Hexagonal NbNiGe from first principles

This crystal was modelled from NbNiGe (P4/nmm) by relaxing it anew from a structure of space group P-62m.

The geometry is from r2SCAN (our DFT code, 500 eV cutoff) under symmetry constraints. Single-point runs followed with the hybrid HSE06 (our DFT code). Values from PBEsol (our DFT code) follow a separate relaxation.

Computing times, on virtual CPUs of a shared AMD EPYC server
Method | k-points | One run
r2SCAN (our DFT code) | 6×6×8 | 62 s on 1 CPU
PBEsol (our DFT code) | 6×6×8 | 36 s on 1 CPU
LAK (VASP) | 6×6×8 | not given
HSE06 (our DFT code) | 6×6×8 | 61 s on 6 CPUs
One run is the wall time to compute the 9-atom cell from scratch, at fixed geometry with those k-points, plus any analysis of its bands, orbitals and charges, which differs between methods.

The properties listed below are for a state with no moment on Ni. HSE06 tends to make a metal's bands too wide and its moments too large, so a GGA is often nearer to measurement. The density of states is a broadened average over interpolated bands, and can be 20% or more from the value at the Fermi level itself.

data_NbNiGe
_symmetry_space_group_name_H-M 'P-62m'
_symmetry_Int_Tables_number 189
_cell_length_a 6.287
_cell_length_b 6.287
_cell_length_c 3.733
_cell_angle_alpha 90
_cell_angle_beta 90
_cell_angle_gamma 120
loop_
_atom_site_label
_atom_site_fract_x
_atom_site_fract_y
_atom_site_fract_z
Ni1 0 0.7522 0.5
Ge1 0 0 0
Ge2 0.3333 0.6667 0.5
Nb1 0 0.4183 0

At 0 K, PBEsol finds an imaginary vibration in a supercell of 144 atoms, which may only come from too few k-points. In r2SCAN another structure, of space group P4/nmm, lies 29 meV/atom lower.

Formation energy (eV/atom): r2SCAN gives −0.454, PBEsol gives −0.507
Volume per atom (Å³): r2SCAN gives 14.20, PBEsol gives 13.98
Bulk modulus (GPa): PBEsol gives 204
Density of states at E_F (states/eV per atom): r2SCAN gives 0.75, HSE06 gives 0.45, PBEsol gives 0.81
Shear modulus (GPa): PBEsol gives 99
Debye temperature from elasticity (K): PBEsol gives 461

It has no band gap in r2SCAN, and the states at the Fermi level are mainly Nb d and Ni d. It has none in HSE06 either. The machine-learned potential PET-OMat-S disagrees on the shear modulus, giving 62 GPa.